Computed properties of MgCd2ZnSe4 (I-4)

The starting structure is that of MgCdTe2 (I-42d), with Te replaced by Se and half of the Mg replaced by Zn in one ordered arrangement.

Method
Structure relaxed by PBE in the program VASP. Also run on that structure: the hybrid HSE06@PBE (GPAW) and GLLB-SC (GPAW). Relaxed separately: the machine-learned potential PET-OMat-S.

Computing times, on virtual CPUs of a shared server
Method | k-points | One run
PBE (VASP) | 5×5×5 | not given
GLLB-SC (GPAW) | 5×5×5 | 2 min on 2 CPUs
HSE06@PBE (GPAW) | 3×3×3 | 3 min on 2 CPUs
PET-OMat-S | n/a | under 1 s on 1 CPU
One run is the wall time to compute the 8-atom cell from scratch, at fixed geometry with those k-points, plus any analysis of its bands, orbitals and charges, which differs between methods.

Structure
The crystal is tetragonal (I-4). Its primitive cell in extended XYZ format, in Å:
8
Lattice="3.017 -3.017 6.018 -3.017 3.017 6.018 -3.017 -3.017 -6.018" pbc="T T T"
Mg -3.017 0 3.009
Zn 0 0 0
Se -4.57 -1.387 1.468
Se 1.553 -1.63 7.486
Se -1.387 -1.464 -1.468
Se -1.63 -1.553 4.55
Cd 0 -3.017 3.009
Cd 0 0 6.018

Mg has 4 Se at 2.59 Å; Zn has 4 Se at 2.49 Å; Cd has 4 Se at 2.68 to 2.69 Å.

Properties
Property | Method and value
Band gap (eV) | PBE gives 1.12, HSE06@PBE gives 1.94, GLLB-SC gives 2.28
Formation energy (eV/atom) | PBE gives −0.796, PET-OMat-S gives −0.798
Volume per atom (Å³) | PBE gives 27.39, PET-OMat-S gives 27.45
Bulk modulus (GPa) | PET-OMat-S gives 47
Harmonic-mean electron mass (m_e) | PBE gives 0.106, GLLB-SC gives 0.146
Harmonic-mean hole mass (m_e) | PBE gives 0.27, GLLB-SC gives 0.35

In PBE the gap is direct; the valence edge is mainly Se p; the conduction edge is mainly Se s and Cd s.

Stability
At 0 K, PET-OMat-S finds no imaginary vibration in a supercell of 64 atoms.